Ca2SbTaO6 (P4/mmm)

Ca2SbTaO6 was derived from Sr2BiTaO6 (P4/mmm; itself made from SrRuO3 by substitution) by replacing Sr by Ba, then replacing Bi by Sb, then replacing Ba by Ca.

How was it computed?
VASP relaxed the cell in r2SCAN, with PBE PAW potentials (O, Ca_sv, Sb, Ta_pv), a 520 eV cutoff, Gaussian smearing of 0.1 eV. A copy was also relaxed with PBE (VASP) and the machine-learned potential MACE-MPA-0.

Computing times, on virtual CPUs of a shared server
Method | k-points | One run
r2SCAN (VASP) | 8×8×4 | 5.8 min on 1 CPU
PBE (VASP) | 8×8×4 | 3.4 min on 1 CPU
SCAN (VASP) | 8×8×4 | 8.1 min on 1 CPU
MACE-MPA-0 | n/a | under 1 s on 1 CPU
One run is the wall time to compute the 10-atom cell from scratch, at fixed geometry with those k-points, plus any analysis of its bands, orbitals and charges, which differs between methods.

A machine-learned potential finds that this structure, once disturbed, distorts and gains at least 240 meV per atom. The density of states is a broadened average over interpolated bands, and can be 20% or more from the value at the Fermi level itself.

Where are the atoms?
data_Ca2SbTaO6
_symmetry_space_group_name_H-M 'P4/mmm'
_symmetry_Int_Tables_number 123
_cell_length_a 4.111
_cell_length_b 4.111
_cell_length_c 8.221
_cell_angle_alpha 90
_cell_angle_beta 90
_cell_angle_gamma 90
loop_
_atom_site_label
_atom_site_fract_x
_atom_site_fract_y
_atom_site_fract_z
O1 0 0 0.2358
O2 0 0.5 0
O3 0 0.5 0.5
Ca1 0.5 0.5 0.2515
Ta1 0 0 0
Sb1 0 0 0.5

What does the calculation predict?
Method | Formation energy (eV/atom) | Volume per atom (Å³) | Density of states at E_F (states/eV per atom)
r2SCAN | −2.488 | 13.89 | 0.18
PBE | −2.276 | 14.33 | 0.15
MACE-MPA-0 | −2.443 | 14.24 | n/a

It has no band gap in r2SCAN, and the states at the Fermi level are mainly Ta d and O p.

What is known of its stability?
At 0 K, MACE-MPA-0 finds it unstable, with imaginary vibration at the zone centre (down to 173i cm⁻¹).